Crystal record: BaSrS12 (C2)

BaSrS12 was built from BaO6 (C2/c) by replacing O by S, then replacing 50% of the Ba by Sr in an ordered pattern.

r2SCAN: meta-GGA DFT (VASP), gave the structure
HSE06: hybrid DFT (VASP), relaxed for itself
PBEsol: plane-wave DFT (VASP), relaxed for itself

Computing times, on virtual CPUs of a shared Intel Xeon server
Method | k-points | One run
r2SCAN (VASP) | 4×4×3 | not given
r2SCAN (GPAW) | 4×4×3 | 9.9 min on 8 CPUs
PBEsol (VASP) | 4×4×3 | not given
TPSS (Quantum ESPRESSO) | 4×4×3 | not given
HSE06 (VASP) | 3×3×2 | not given
TPSSh (VASP) | 2×2×2 | not given
One run is the wall time to compute the 14-atom cell from scratch, at fixed geometry with those k-points, plus any analysis of its bands, orbitals and charges, which differs between methods. Semilocal runs correct the energies, forces and stresses of HSE06 (VASP) for a coarse k-mesh, and a single run's time leaves them out.

The formation energy's elemental references include the S8 molecule. The HSE06 k-mesh is coarse, which can put its gap about 0.05 eV off.

The crystal is monoclinic (C2). Its primitive cell in extended XYZ format, in Å:
14
Lattice="5.0431 -4.3308 -0.7344 5.0431 4.3308 -0.7344 -1.7854 0 9.0786" pbc="T T T"
S 2.345 -0.951 7.688
S 6.002 0.915 -0.011
S 5.063 -0.951 4.461
S 3.191 0.915 3.082
S 0.121 0.23 4.305
S 8.053 -0.223 3.068
S 9.073 0.23 -1.234
S 1.14 -0.223 0.003
S 5.421 -2.859 5.153
S 2.727 2.764 2.3
S 1.987 -2.859 6.996
S 6.467 2.764 0.771
Sr 4.597 -1.272 1.535
Ba 3.704 1.52 6.075

At 0 K, PBEsol finds almost no stiffness against one strain.

Property | r2SCAN | HSE06 | PBEsol
Band gap (eV) | 1.72 | 2.91 | 1.28
Formation energy (eV/atom) | −0.629 | −0.559 | −0.559
Volume per atom (Å³) | 27.51 | 29.72 | 25.15
Harmonic-mean electron mass (m_e) | 1.207 | n/a | n/a

In r2SCAN the gap is nearly direct; the valence edge is mainly S p; the conduction edge is mainly S p. Local-orbital LDA in the program SIESTA disagrees on the harmonic-mean electron mass, giving 0.825 m_e. OFR2 in the program VASP has no result, as it failed a test of convergence.